Relaxed structures: PbMn2Cl6

In PbMn2Cl6, every Mn atom was replaced by Mg, Fe or Ni. Each began in the structure of PbMn2Cl6, and the atoms and the lattice relaxed within its symmetry.

PbMn2Cl6 (P-31m), spin-polarized, relaxed in r2SCAN (VASP):
{"group": "P-31m", "cell": {"a": 6.534, "c": 6.236}, "sites": [["Cl", "6k", 0, 0.3631, 0.271], ["Mn", "2d", "1/3", "2/3", 0.5], ["Pb", "1a", 0, 0, 0]]}

PbMg2Cl6 (P-31m), relaxed in r2SCAN (VASP):
{"group": "P-31m", "cell": {"a": 6.479, "c": 6.21}, "sites": [["Cl", "6k", 0, 0.3652, 0.2732], ["Mg", "2d", "1/3", "2/3", 0.5], ["Pb", "1a", 0, 0, 0]]}

PbFe2Cl6 (P-31m), spin-polarized, relaxed in PBEsol (VASP):
{"group": "P-31m", "cell": {"a": 6.247, "c": 6.26}, "sites": [["Cl", "6k", 0, 0.365, 0.2795], ["Fe", "2d", "1/3", "2/3", 0.5], ["Pb", "1a", 0, 0, 0]]}

PbNi2Cl6 (P-31m), spin-polarized, relaxed in PBEsol (VASP):
{"group": "P-31m", "cell": {"a": 6.154, "c": 6.153}, "sites": [["Cl", "6k", 0, 0.371, 0.284], ["Ni", "2d", "1/3", "2/3", 0.5], ["Pb", "1a", 0, 0, 0]]}

PbFe2Cl6 (P-31m), held on the lattice of PbMn2Cl6, spin-polarized, relaxed in r2SCAN (VASP):
{"group": "P-31m", "cell": {"a": 6.534, "c": 6.236}, "sites": [["Cl", "6k", 0, 0.3641, 0.2801], ["Fe", "2d", "1/3", "2/3", 0.5], ["Pb", "1a", 0, 0, 0]]}

PbFe2Cl6 (P-31m), held on the lattice of PbMn2Cl6, spin-polarized, relaxed in PBEsol (VASP):
{"group": "P-31m", "cell": {"a": 6.447, "c": 6.178}, "sites": [["Cl", "6k", 0, 0.3659, 0.2812], ["Fe", "2d", "1/3", "2/3", 0.5], ["Pb", "1a", 0, 0, 0]]}
